Relaxed structures: Bi2In2As3Br3

Sheets with different numbers of (100) layers were taken from layered Bi2In2As3Br3, stacked as in the bulk. Indices refer to the conventional cell of the ordered crystal (Cm). Each sheet stands free in vacuum, and its atoms and in-plane lattice relaxed.

A sheet of Bi2In2As3Br3 (Cm), 1 layer, relaxed in PBE+D3(BJ):
10
Lattice="4.1149 0 0 0 6.8906 0 0 0 20.234" pbc="T T F"
Bi 0 1.922 6.389
Bi 2.057 5.398 6.452
As 0 4.214 7.937
As 2.057 0.858 7.957
As 2.057 3.057 10.283
Br 0 6.338 10.415
In 0 1.959 11.502
In 2.057 4.992 12.09
Br 2.057 0.38 13.436
Br 0 3.876 13.789

A sheet of Bi2In2As3Br3 (Cm), 2 layers, relaxed in PBE+D3(BJ):
20
Lattice="4.1578 0 0 0 6.942 0 0 0 30.042" pbc="T T F"
Bi 0 1.837 6.351
Bi 2.079 5.329 6.453
As 2.079 0.791 7.909
As 0 4.132 7.897
As 2.079 2.868 10.103
Br 0 6.249 10.319
In 0 1.84 11.358
In 2.079 4.879 11.885
Br 2.079 0.177 13.368
Br 0 3.664 13.639
Bi 2.079 2.403 16.379
Bi 0 5.927 16.462
As 0 1.363 17.932
As 2.079 4.714 17.894
As 0 3.529 20.137
Br 2.079 6.876 20.301
In 2.079 2.466 21.382
In 0 5.524 21.909
Br 0 0.858 23.286
Br 2.079 4.394 23.613

A sheet of Bi2In2As3Br3 (Cm), 3 layers, relaxed in PBE+D3(BJ):
30
Lattice="4.1702 0 0 0 6.977 0 0 0 39.8501" pbc="T T F"
Bi 0 1.811 6.405
Bi 2.085 5.321 6.513
As 0 4.114 7.948
As 2.085 0.763 7.96
As 2.085 2.824 10.117
Br 0 6.241 10.34
In 0 1.806 11.382
In 2.085 4.863 11.878
Br 2.085 0.128 13.377
Br 0 3.654 13.661
Bi 2.085 2.37 16.315
Bi 0 5.933 16.379
As 2.085 4.709 17.791
As 0 1.347 17.882
As 0 3.328 19.98
Br 2.085 6.756 20.235
In 2.085 2.32 21.232
In 0 5.364 21.768
Br 0 0.616 23.276
Br 2.085 4.066 23.523
Bi 0 2.8 26.183
Bi 2.085 6.339 26.267
As 2.085 1.755 27.725
As 0 5.12 27.687
As 2.085 3.903 29.9
Br 0 0.305 30.068
In 0 2.846 31.144
In 2.085 5.919 31.655
Br 2.085 1.215 33.039
Br 0 4.774 33.357
